Trigonal Sc4GaAl2N7 from first principles

This crystal was derived from Sc4InAl2N7 (R3m; itself made from ScN by substitution) by replacing In by Ga.

How was it computed?
PBE: plane-wave DFT (VASP), gave the structure
PET-OMat-S+D3(BJ): machine-learned potential, relaxed for itself

Computing times, on virtual CPUs of a shared server
Method | k-points | One run
PBE (VASP) | 8×8×8 | 3 min on 6 CPUs
PET-OMat-S+D3(BJ) | n/a | under 1 s on 1 CPU
One run is the wall time to compute the 14-atom cell from scratch, at fixed geometry with those k-points, plus any analysis of its bands, orbitals and charges, which differs between methods.

Where are the atoms?
The crystal is trigonal, R3m (No. 160, hexagonal axes), with a = 3.102 Å, c = 52.451 Å. Its sites are N 3a (0, 0, 0.3573), 3a (0, 0, 0.0740), 3a (0, 0, 0.7839), 3a (0, 0, 0.5011), 3a (0, 0, 0.2110), 3a (0, 0, 0.9281), 3a (0, 0, 0.6447); Al 3a (0, 0, 0.4290), 3a (0, 0, 0.8560); Sc 3a (0, 0, 0.7154), 3a (0, 0, 0.1425), 3a (0, 0, 0.5695), 3a (0, 0, 0.2867); Ga 3a (0, 0, 0.0010). Sc has 6 N at 2.21 to 2.23 Å; Al has 6 N at 2.12 Å; Ga has 6 N at 2.16 Å.

What does the calculation predict?
Property | PBE | PET-OMat-S+D3(BJ)
Band gap (eV) | 0.70 | n/a
Formation energy (eV/atom) | −1.377 | −1.594
Volume per atom (Å³) | 10.41 | 10.12
Bulk modulus (GPa) | n/a | 219
Harmonic-mean electron mass (m_e) | 0.417 | n/a
Harmonic-mean hole mass (m_e) | 0.61 | n/a

In PBE the gap is indirect; the valence edge is mainly N p; the conduction edge is mainly Sc d.

What is known of its stability?
At 0 K, PET-OMat-S+D3(BJ) finds no imaginary vibration in a supercell of 56 atoms.